Relaxed structures: Nb2O5

Biaxial strain was applied to Nb2O5 in the (001) plane. Positive strain is tensile. The atoms and the rest of the lattice relaxed, so that the only stress is the imposed one.

Nb2O5 (C2/m), relaxed in r2SCAN+rVV10:
{"group": "C2/m", "cell": {"a": 28.676, "b": 3.794, "c": 17.657, "beta": 125.05}, "sites": [["Nb", "4i", 0.02, 0, 0.3704], ["Nb", "4i", 0.0613, 0, 0.1015], ["Nb", "4i", 0.0747, 0, 0.9022], ["Nb", "4i", 0.1122, 0, 0.6332], ["Nb", "4i", 0.155, 0, 0.3716], ["Nb", "4i", 0.1581, 0.5, 0.1], ["Nb", "4i", 0.2079, 0, 0.9022], ["Nb", "4i", 0.2478, 0, 0.6327], ["O", "4i", 0.0153, 0, 0.9409], ["O", "4i", 0.0193, 0.5, 0.3525], ["O", "4i", 0.0234, 0, 0.7825], ["O", "4i", 0.0533, 0, 0.6513], ["O", "4i", 0.0638, 0, 0.5004], ["O", "4i", 0.0745, 0.5, 0.0886], ["O", "4i", 0.0883, 0.5, 0.9448], ["O", "4i", 0.0924, 0, 0.3705], ["O", "4i", 0.1017, 0, 0.2241], ["O", "4i", 0.1238, 0.5, 0.6442], ["O", "4i", 0.1296, 0, 0.0738], ["O", "4i", 0.1443, 0, 0.9126], ["O", "4i", 0.1687, 0.5, 0.3591], ["O", "4i", 0.1697, 0, 0.7802], ["O", "4i", 0.187, 0, 0.6361], ["O", "4i", 0.1958, 0.5, 0.2234], ["O", "4i", 0.2091, 0, 0.5014], ["O", "4i", 0.2141, 0.5, 0.0839], ["O", "4i", 0.2267, 0.5, 0.9386], ["O", "4i", 0.2297, 0, 0.3574]]}

Nb2O5 (C2/m), -1.2% biaxial strain in the (001) plane, relaxed in r2SCAN+rVV10:
{"group": "C2/m", "cell": {"a": 28.332, "b": 3.748, "c": 17.634, "beta": 124.65}, "sites": [["Nb", "4i", 0.0199, 0, 0.3719], ["Nb", "4i", 0.0613, 0, 0.1039], ["Nb", "4i", 0.0733, 0, 0.9], ["Nb", "4i", 0.1116, 0, 0.6333], ["Nb", "4i", 0.1552, 0, 0.3731], ["Nb", "4i", 0.1582, 0.5, 0.101], ["Nb", "4i", 0.2079, 0, 0.9006], ["Nb", "4i", 0.2474, 0, 0.6322], ["O", "4i", 0.0162, 0, 0.9427], ["O", "4i", 0.02, 0.5, 0.3526], ["O", "4i", 0.0206, 0, 0.7814], ["O", "4i", 0.0565, 0, 0.6608], ["O", "4i", 0.0586, 0, 0.5009], ["O", "4i", 0.0751, 0.5, 0.0908], ["O", "4i", 0.0881, 0.5, 0.9453], ["O", "4i", 0.0941, 0, 0.3777], ["O", "4i", 0.0995, 0, 0.2259], ["O", "4i", 0.1245, 0.5, 0.6436], ["O", "4i", 0.1295, 0, 0.0756], ["O", "4i", 0.1427, 0, 0.908], ["O", "4i", 0.168, 0.5, 0.3576], ["O", "4i", 0.1723, 0, 0.7793], ["O", "4i", 0.1841, 0, 0.6298], ["O", "4i", 0.1986, 0.5, 0.2246], ["O", "4i", 0.2109, 0, 0.5016], ["O", "4i", 0.2123, 0.5, 0.0795], ["O", "4i", 0.2274, 0.5, 0.9387], ["O", "4i", 0.2291, 0, 0.3564]]}

Nb2O5 (C2/m), -3.6% biaxial strain in the (001) plane, relaxed in r2SCAN+rVV10:
{"group": "C2/m", "cell": {"a": 27.644, "b": 3.657, "c": 17.613, "beta": 124.12}, "sites": [["Nb", "4i", 0.0207, 0, 0.3773], ["Nb", "4i", 0.0609, 0, 0.108], ["Nb", "4i", 0.0711, 0, 0.895], ["Nb", "4i", 0.1115, 0, 0.6348], ["Nb", "4i", 0.155, 0, 0.3744], ["Nb", "4i", 0.1608, 0.5, 0.1065], ["Nb", "4i", 0.2084, 0, 0.8967], ["Nb", "4i", 0.2443, 0, 0.628], ["O", "4i", 0.015, 0, 0.7786], ["O", "4i", 0.0187, 0, 0.9471], ["O", "4i", 0.0212, 0.5, 0.353], ["O", "4i", 0.052, 0, 0.5032], ["O", "4i", 0.0603, 0, 0.6722], ["O", "4i", 0.0775, 0.5, 0.0963], ["O", "4i", 0.0877, 0.5, 0.9452], ["O", "4i", 0.0947, 0, 0.2286], ["O", "4i", 0.0984, 0, 0.3934], ["O", "4i", 0.129, 0.5, 0.6487], ["O", "4i", 0.1309, 0, 0.083], ["O", "4i", 0.139, 0, 0.8945], ["O", "4i", 0.1664, 0.5, 0.3526], ["O", "4i", 0.1737, 0, 0.6053], ["O", "4i", 0.1791, 0, 0.7773], ["O", "4i", 0.2071, 0.5, 0.0673], ["O", "4i", 0.2096, 0.5, 0.2298], ["O", "4i", 0.2148, 0, 0.5003], ["O", "4i", 0.229, 0.5, 0.9383], ["O", "4i", 0.229, 0, 0.3545]]}

Nb2O5 (C2/m), -3.6% biaxial strain in the (001) plane, other dimensions held, relaxed in r2SCAN+rVV10:
{"group": "C2/m", "cell": {"a": 27.644, "b": 3.657, "c": 17.45, "beta": 124.07}, "sites": [["Nb", "4i", 0.02, 0, 0.3748], ["Nb", "4i", 0.0607, 0, 0.1073], ["Nb", "4i", 0.0713, 0, 0.8951], ["Nb", "4i", 0.1107, 0, 0.6332], ["Nb", "4i", 0.1549, 0, 0.3743], ["Nb", "4i", 0.1605, 0.5, 0.105], ["Nb", "4i", 0.2084, 0, 0.8963], ["Nb", "4i", 0.2443, 0, 0.6285], ["O", "4i", 0.0141, 0, 0.7783], ["O", "4i", 0.0187, 0, 0.9474], ["O", "4i", 0.0214, 0.5, 0.3514], ["O", "4i", 0.0507, 0, 0.502], ["O", "4i", 0.0609, 0, 0.674], ["O", "4i", 0.078, 0.5, 0.097], ["O", "4i", 0.0876, 0.5, 0.9449], ["O", "4i", 0.094, 0, 0.2288], ["O", "4i", 0.0994, 0, 0.3959], ["O", "4i", 0.128, 0.5, 0.6477], ["O", "4i", 0.1306, 0, 0.0814], ["O", "4i", 0.1383, 0, 0.8929], ["O", "4i", 0.1661, 0.5, 0.3519], ["O", "4i", 0.1735, 0, 0.6049], ["O", "4i", 0.1799, 0, 0.7766], ["O", "4i", 0.2066, 0.5, 0.0651], ["O", "4i", 0.2098, 0.5, 0.2288], ["O", "4i", 0.2156, 0, 0.5004], ["O", "4i", 0.2288, 0, 0.3533], ["O", "4i", 0.229, 0.5, 0.9376]]}
